BiP3Se2Te4 (Imm2)

BiP3Se2Te4 was built from BiSb3Se2Te4 (Imm2; itself made from Sb2Te3 by substitution) by replacing Sb by P.

VASP relaxed the cell in PBEsol, with PBE PAW potentials (P, Se, Te, Bi_d), a 450 eV cutoff, Gaussian smearing of 0.1 eV. A copy was also relaxed with the machine-learned potential MACE-MPA-0.

Computing times, on virtual CPUs of a shared server
Method | k-points | One run
PBEsol (VASP) | 8×8×8 | 3.5 min on 2 CPUs
r2SCAN (VASP) | 8×8×8 | 4.9 min on 2 CPUs
MACE-MPA-0 | n/a | under 1 s on 1 CPU
One run is the wall time to compute the 10-atom cell from scratch, at fixed geometry with those k-points, plus any analysis of its bands, orbitals and charges, which differs between methods.

A machine-learned potential finds that this structure, once disturbed, distorts and gains at least 64 meV per atom. The density of states is a broadened average over interpolated bands, and can be 20% or more from the value at the Fermi level itself. The formation energy's elemental references include orthorhombic P.

The crystal is orthorhombic, Imm2 (No. 44), with a = 3.994 Å, b = 5.802 Å, c = 21.052 Å. Its sites are Se 2a (0, 0, 0.4844), 2b (0, 1/2, 1/2); P 2b (1/2, 0, 0.3945), 2b (0, 1/2, 0.3067), 2b (1/2, 0, 0.2060); Te 2a (0, 0, 0.8941), 2a (0, 0, 0.1170), 2a (0, 0, 0.3047), 2a (0, 0, 0.7051); Bi 2b (0, 1/2, 0.0876).

Property | Method and value
Formation energy (eV/atom) | PBEsol gives 0.143, MACE-MPA-0 gives 0.150
Volume per atom (Å³) | PBEsol gives 24.39, MACE-MPA-0 gives 26.32
Density of states at E_F (states/eV per atom) | PBEsol gives 0.54

It has no band gap in PBEsol, and the states at the Fermi level are mainly Te p, P p and Se p.

At 0 K, MACE-MPA-0 finds it unstable, with imaginary vibration at the zone centre (down to 121i cm⁻¹). In PBEsol it is unstable against its elements.